ZrNb3Cr2N6 (P3m1)

This crystal was modelled from ZrNb3Mo2N6 (P3m1; itself made from MoN by substitution) by replacing Mo by Cr.

We optimised the atoms and lattice with plane-wave PBE in VASP, keeping the symmetry. For comparison we relaxed it with the machine-learned potential SevenNet-l3i5.

Computing times, on virtual CPUs of a shared server
Method | k-points | One run
PBE (VASP) | 13×13×2 | 3 min on 16 CPUs
SevenNet-l3i5 | n/a | 1.4 s on 1 CPU
One run is the wall time to compute the 12-atom cell from scratch, at fixed geometry with those k-points, plus any analysis of its bands, orbitals and charges, which differs between methods.

The density of states is a broadened average over interpolated bands, and can be 20% or more from the value at the Fermi level itself. Bulk ZrNb3Cr2N6 was computed with parallel spins. At its relaxed geometry under PBE, one antiparallel start ends about 20 meV per magnetic atom lower, so the moment, gap and stability given are not the ground state's.

The crystal is trigonal (P3m1). Its primitive cell in fractional coordinates:
a, b, c = 2.955, 2.955, 16.614 Å; α, β, γ = 90°, 90°, 120°
N 0.6667 0.3333 0.079
N 0.3333 0.6667 0.2241
N 0.6667 0.3333 0.4122
N 0.3333 0.6667 0.5862
N 0.6667 0.3333 0.7607
N 0.3333 0.6667 0.9343
Zr 0 0 0.3186
Nb 0 0 0.4971
Nb 0 0 0.6731
Nb 0 0 0.8492
Cr 0 0 0.0116
Cr 0 0 0.1539

Formation energy (eV/atom): PBE gives −0.844, SevenNet-l3i5 gives −0.791
Spin moment per atom (μB): PBE gives 0.32
Volume per atom (Å³): PBE gives 10.47, SevenNet-l3i5 gives 10.37
Bulk modulus (GPa): SevenNet-l3i5 gives 306
Density of states within 0.4 eV of E_F (states/eV per atom): PBE gives 0.44

It has no band gap in PBE, and the states at the Fermi level are mainly Cr d and Nb d. In Quantum ESPRESSO, PBE converged to another spin state.

At 0 K, SevenNet-l3i5 finds it unstable, with imaginary vibration in a supercell of 48 atoms (down to 45i cm⁻¹).